Relaxed structures: Ta2NbTiN4

Biaxial strain was applied to Ta2NbTiN4 in the (0001) plane. Positive strain is tensile. The atoms and the rest of the lattice relaxed, so that the only stress is the imposed one.

Ta2NbTiN4 (P3m1), relaxed in PBEsol:
{"group": "P3m1", "cell": {"a": 2.941, "c": 21.712}, "sites": [["N", "1b", "1/3", "2/3", 0], ["N", "1b", "1/3", "2/3", 0.1247], ["N", "1b", "1/3", "2/3", 0.2452], ["N", "1b", "1/3", "2/3", 0.371], ["N", "1b", "1/3", "2/3", 0.4986], ["N", "1b", "1/3", "2/3", 0.6262], ["N", "1b", "1/3", "2/3", 0.7546], ["N", "1b", "1/3", "2/3", 0.8797], ["Nb", "1a", 0, 0, 0.6907], ["Nb", "1c", "2/3", "1/3", 0.0624], ["Ta", "1a", 0, 0, 0.4346], ["Ta", "1c", "2/3", "1/3", 0.3062], ["Ta", "1c", "2/3", "1/3", 0.5629], ["Ta", "1c", "2/3", "1/3", 0.8186], ["Ti", "1a", 0, 0, 0.1842], ["Ti", "1a", 0, 0, 0.9405]]}

Ta2NbTiN4 (P3m1), -0.5% biaxial strain in the (0001) plane, relaxed in PBEsol:
{"group": "P3m1", "cell": {"a": 2.927, "c": 21.77}, "sites": [["N", "1b", "1/3", "2/3", 0.1248], ["N", "1b", "1/3", "2/3", 0.245], ["N", "1b", "1/3", "2/3", 0.3709], ["N", "1b", "1/3", "2/3", 0.4986], ["N", "1b", "1/3", "2/3", 0.6262], ["N", "1b", "1/3", "2/3", 0.7546], ["N", "1b", "1/3", "2/3", 0.8799], ["N", "1b", "1/3", "2/3", 0], ["Nb", "1a", 0, 0, 0.6907], ["Nb", "1c", "2/3", "1/3", 0.0624], ["Ta", "1a", 0, 0, 0.4345], ["Ta", "1c", "2/3", "1/3", 0.3061], ["Ta", "1c", "2/3", "1/3", 0.5629], ["Ta", "1c", "2/3", "1/3", 0.8186], ["Ti", "1a", 0, 0, 0.1842], ["Ti", "1a", 0, 0, 0.9405]]}

Ta2NbTiN4 (P3m1), +0.5% biaxial strain in the (0001) plane, relaxed in PBEsol:
{"group": "P3m1", "cell": {"a": 2.956, "c": 21.656}, "sites": [["N", "1b", "1/3", "2/3", 0.0001], ["N", "1b", "1/3", "2/3", 0.1247], ["N", "1b", "1/3", "2/3", 0.2453], ["N", "1b", "1/3", "2/3", 0.371], ["N", "1b", "1/3", "2/3", 0.4986], ["N", "1b", "1/3", "2/3", 0.6261], ["N", "1b", "1/3", "2/3", 0.7546], ["N", "1b", "1/3", "2/3", 0.8796], ["Nb", "1a", 0, 0, 0.6906], ["Nb", "1c", "2/3", "1/3", 0.0624], ["Ta", "1a", 0, 0, 0.4346], ["Ta", "1c", "2/3", "1/3", 0.3062], ["Ta", "1c", "2/3", "1/3", 0.5629], ["Ta", "1c", "2/3", "1/3", 0.8185], ["Ti", "1a", 0, 0, 0.1842], ["Ti", "1a", 0, 0, 0.9405]]}

Ta2NbTiN4 (P3m1), +1% biaxial strain in the (0001) plane, relaxed in PBEsol:
{"group": "P3m1", "cell": {"a": 2.971, "c": 21.6}, "sites": [["N", "1b", "1/3", "2/3", 0.0001], ["N", "1b", "1/3", "2/3", 0.1246], ["N", "1b", "1/3", "2/3", 0.2454], ["N", "1b", "1/3", "2/3", 0.371], ["N", "1b", "1/3", "2/3", 0.4987], ["N", "1b", "1/3", "2/3", 0.6261], ["N", "1b", "1/3", "2/3", 0.7546], ["N", "1b", "1/3", "2/3", 0.8795], ["Nb", "1a", 0, 0, 0.6906], ["Nb", "1c", "2/3", "1/3", 0.0624], ["Ta", "1a", 0, 0, 0.4347], ["Ta", "1c", "2/3", "1/3", 0.3062], ["Ta", "1c", "2/3", "1/3", 0.563], ["Ta", "1c", "2/3", "1/3", 0.8185], ["Ti", "1a", 0, 0, 0.1842], ["Ti", "1a", 0, 0, 0.9405]]}

Ta2NbTiN4 (P3m1), +1% biaxial strain in the (0001) plane, other dimensions held, relaxed in PBEsol:
{"group": "P3m1", "cell": {"a": 2.971, "c": 21.713}, "sites": [["N", "1b", "1/3", "2/3", 0.0001], ["N", "1b", "1/3", "2/3", 0.1246], ["N", "1b", "1/3", "2/3", 0.2455], ["N", "1b", "1/3", "2/3", 0.3711], ["N", "1b", "1/3", "2/3", 0.4987], ["N", "1b", "1/3", "2/3", 0.6261], ["N", "1b", "1/3", "2/3", 0.7546], ["N", "1b", "1/3", "2/3", 0.8794], ["Nb", "1a", 0, 0, 0.6906], ["Nb", "1c", "2/3", "1/3", 0.0624], ["Ta", "1a", 0, 0, 0.4347], ["Ta", "1c", "2/3", "1/3", 0.3063], ["Ta", "1c", "2/3", "1/3", 0.5629], ["Ta", "1c", "2/3", "1/3", 0.8185], ["Ti", "1a", 0, 0, 0.1842], ["Ti", "1a", 0, 0, 0.9405]]}
